HfZr3S8 (I-42m)

This crystal was derived from HfZr3O8 (I-42m; itself made from ZrO2 by substitution) by replacing O by S.

How was it computed?
PBEsol: plane-wave DFT (VASP), gave the structure
HSE06@PBE: hybrid DFT (GPAW), at the PBEsol geometry
SevenNet-l3i5: machine-learned potential, relaxed for itself
r2SCAN: meta-GGA DFT (VASP), at the PBEsol geometry

Computing times, on virtual CPUs of a shared server
Method | k-points | One run
PBEsol (VASP) | 6×6×6 | not given
r2SCAN (VASP) | 6×6×6 | not given
HSE06@PBE (GPAW) | 3×3×3 | 4.9 min on 6 CPUs
SevenNet-l3i5 | n/a | under 1 s on 1 CPU
One run is the wall time to compute the 12-atom cell from scratch, at fixed geometry with those k-points, plus any analysis of its bands, orbitals and charges, which differs between methods.

A machine-learned potential finds that this structure, once disturbed, distorts and gains at least 153 meV per atom. The formation energy's elemental references include the S8 molecule.

Where are the atoms?
The crystal is tetragonal (I-42m). Its primitive cell in POSCAR format:
HfZr3S8
1.0
-3.0856 -3.0856 6.3257
3.0856 3.0856 6.3257
-3.0856 3.0856 -6.3257
S Zr Hf
8 3 1
Direct
0.9309 0.3705 0
0.1604 0.6358 0
0.0691 0.0691 0.4396
0.8396 0.8396 0.4754
0.3705 0.9309 0
0.6358 0.1604 0
0.6295 0.6295 0.5604
0.3642 0.3642 0.5246
0 0 0
0.75 0.25 0.5
0.25 0.75 0.5
0.5 0.5 0

Hf has 8 S at 2.44 to 3.10 Å; Zr has 8 S at 2.53 to 2.88 Å.

What is known of its stability?
At 0 K, SevenNet-l3i5 finds a vibration that is very soft or unstable.

What does the calculation predict?
Band gap (eV): PBEsol gives 0.82, HSE06@PBE gives 1.97, r2SCAN gives 1.21
Formation energy (eV/atom): PBEsol gives −1.398, SevenNet-l3i5 gives −1.331
Volume per atom (Å³): PBEsol gives 20.07, SevenNet-l3i5 gives 21.18
Harmonic-mean electron mass (m_e): PBEsol gives 0.217
Harmonic-mean hole mass (m_e): PBEsol gives 0.40

In PBEsol the gap is indirect; the valence edge is mainly S p; the conduction edge is mainly Zr d.